Computed properties of ScAl5N6 (P31m)

This crystal was derived from AlN (P63mc) by replacing 16.7% of the Al by Sc in an ordered pattern.

Method
Structure relaxed by PBE in the program VASP. Also run on that structure: the hybrid HSE06 (VASP) and mBJ (VASP).

Computing times, on virtual CPUs of a shared server
Method | k-points | One run
PBE (VASP) | 6×6×6 | 87 s on 1 CPU
mBJ (VASP) | 6×6×6 | 3 min on 1 CPU
HSE06 (VASP) | 3×3×3 | 4.6 min on 2 CPUs
One run is the wall time to compute the 12-atom cell from scratch, at fixed geometry with those k-points, plus any analysis of its bands, orbitals and charges, which differs between methods.

Structure
The crystal is trigonal, P31m (No. 157), with a = 5.551 Å, c = 5.040 Å. Its sites are N 1a (0, 0, 0.915), 2b (1/3, 2/3, 0.878), 3c (0, 0.6378, 0.377); Sc 1a (0, 0, 0.483); Al 2b (1/3, 2/3, 0.498), 3c (0, 0.6580, 0.000).

Properties
Band gap (eV): PBE gives 3.88, HSE06 gives 5.24, mBJ gives 4.99
Formation energy (eV/atom): PBE gives −1.426
Volume per atom (Å³): PBE gives 11.21
Mean static permittivity: PBE gives 10.1
Bulk modulus (GPa): PBE gives 182
Harmonic-mean electron mass (m_e): PBE gives 1.102, mBJ gives 1.642

In PBE the gap is direct in this ordered cell; the valence edge is mainly N p; the conduction edge is mainly Sc d. Local-orbital LDA in the program CP2K disagrees on the formation energy, giving −1.802 eV/atom.

Experiment
The measured refractive index is 2.16 in the long-wavelength limit (Deng et al., 2014; on samples of about this composition whose sites are disordered; it may not be a mean over directions), while PBE gives 2.24. The index is the square root of the mean electronic permittivity, and is for light well below the gap and above the lattice's vibrations. In tests on known crystals, LDA and GGAs typically put it 6% too high, and more where the direct gap was small.

Stability
At 0 K, PBE finds no imaginary vibration at the zone centre.